YBi3Mo4N12 (C2)

YBi3Mo4N12 was built from YMoN3 (C2/c) by replacing 75% of the Y by Bi in an ordered pattern.

Method
The geometry is from r2SCAN (VASP, 520 eV cutoff) under symmetry constraints. Single-point runs followed with the hybrid HSE06 (VASP). Values from PBEsol (VASP) follow a separate relaxation.

Computing times, on virtual CPUs of a shared Intel Xeon server
Method | k-points | One run
r2SCAN (VASP) | 3×3×4 | 7.3 min on 2 CPUs
PBEsol (VASP) | 3×3×4 | 7.1 min on 1 CPU
DSH (VASP) | 2×2×2 | 9 min on 12 CPUs
HSE06 (VASP) | 2×2×2 | 7.3 min on 12 CPUs
One run is the wall time to compute the 20-atom cell from scratch, at fixed geometry with those k-points, plus any analysis of its bands, orbitals and charges, which differs between methods. One run of DSH (VASP) leaves out the run for its permittivity.

Spin-orbit coupling is left out of the properties listed below, though the crystal holds Bi. Optical values are for the mean permittivity over polarisations, from direct transitions, broadened by 0.1 eV or more, and lack excitons, local fields and phonons. They have a k-mesh of their own (4×4×6), which can leave them a few per cent off. For HSE06 they come from the transitions of r2SCAN, all moved by the difference between the direct gaps, which can jump by a few tenths of an eV where that gap changes its k-point or its bands. The onset of absorption is not the band gap. In tests on known crystals, it was typically 23% too low in PBEsol and 8% too low in r2SCAN, but 9% too high with the hybrid HSE06. In tests on transparent crystals, the index at 589 nm was typically 11% too high in PBEsol and 6% too high in r2SCAN, and 3 or 4% off with the hybrid HSE06.

Properties
Property | r2SCAN | HSE06 | PBEsol
Band gap (eV) | 1.24 | 1.70 | 1.00
Formation energy (eV/atom) | −0.293 | n/a | −0.240
Volume per atom (Å³) | 15.81 | n/a | 15.41
Onset of strong absorption (10 per μm), in eV | 2.08 | 2.45 | 1.83
Reflectance at 589 nm (%) | 35.5 | 31.5 | 39.4
Refractive index at 589 nm | 3.89 | 3.55 | 4.18

In r2SCAN the gap is indirect; the valence edge is mainly N p; the conduction edge is mainly Mo d.

Stability
Its r2SCAN energy of mixing from YMoN3 and BiMoN3 in the C2/c structure is +3 meV/atom.

Structure
Monoclinic, C2 (No. 5), with a = 10.884 Å, b = 9.861 Å, c = 6.186 Å, β = 107.7°
N 4c (0.3879, 0.616, 0.106), 4c (0.3901, 0.393, 0.591), 4c (0.1306, 0.255, 0.397), 4c (0.3725, 0.243, 0.108), 4c (0.1623, 0.469, 0.759), 4c (0.1588, 0.531, 0.257)
Y 2b (0, 0.094, 1/2)
Bi 2a (0, 0.898, 0), 2b (0, 0.719, 1/2), 2a (0, 0.280, 0)
Mo 4c (0.2084, 0.411, 0.502), 4c (0.2092, 0.588, 0.006)

Y has 6 N at 2.34 to 2.47 Å; Mo has 4 N at 1.78 to 1.89 Å.